Relaxed structures: GeSb

The crystal structure of GeSb was changed from rocksalt to NiAs type, zinc blende or P4/mmm. The composition was held, and the atoms and the lattice relaxed within each structure's symmetry.

GeSb (P63/mmc), relaxed in PBE (GPAW):
{"group": "P6_3/mmc", "cell": {"a": 4.006, "c": 7.133}, "sites": [["Ge", "2a", 0, 0, 0], ["Sb", "2c", "1/3", "2/3", 0.25]]}

GeSb (F-43m), unstable to distortion according to a learned potential, relaxed in PBE (GPAW):
{"group": "F-43m", "cell": {"a": 6.445}, "sites": [["Ge", "4d", 0.25, 0.25, 0.75], ["Sb", "4a", 0, 0, 0]]}

GeSb (P4/mmm), unstable to distortion according to a learned potential, relaxed in PBE (GPAW):
{"group": "P4/mmm", "cell": {"a": 2.947, "c": 5.84}, "sites": [["Ge", "1a", 0, 0, 0], ["Sb", "1b", 0, 0, 0.5]]}
